Na3Cu3NAs (Pmmm)

Na3Cu3NAs was built from Ag3Cu3NAs (Pmmm; itself made from Cu3N by substitution) by replacing Ag by Na.

Method
PBE: plane-wave DFT (VASP), gave the structure
PET-OMAD-S: machine-learned potential, relaxed for itself

Computing times, on virtual CPUs of a shared server
Method | k-points | One run
PBE (VASP) | 7×8×4 | 4.9 min on 2 CPUs
PET-OMAD-S | n/a | under 1 s on 1 CPU
One run is the wall time to compute the 8-atom cell from scratch, at fixed geometry with those k-points, plus any analysis of its bands, orbitals and charges, which differs between methods.

A machine-learned potential finds that this structure, once disturbed, distorts and gains at least 344 meV per atom. The density of states is a broadened average over interpolated bands, and can be 20% or more from the value at the Fermi level itself.

Structure
The crystal is orthorhombic (Pmmm). Its primitive cell in POSCAR format:
Na3Cu3NAs
1.0
5.363 0 0
0 4.9519 0
0 0 8.1241
N Cu As Na
1 3 1 3
Direct
0 0 0
0 0.5 0
0 0 0.2202
0 0 0.7798
0 0 0.5
0.5 0 0
0 0.5 0.5
0.5 0 0.5

Stability
At 0 K, PET-OMAD-S finds it unstable, with imaginary vibration at the zone centre (down to 306i cm⁻¹). In PBE it is unstable against its elements.

Properties
Property | PBE | PET-OMAD-S
Formation energy (eV/atom) | 0.266 | 0.333
Volume per atom (Å³) | 26.97 | 25.71
Density of states at E_F (states/eV per atom) | 0.22 | n/a

It has no band gap in PBE.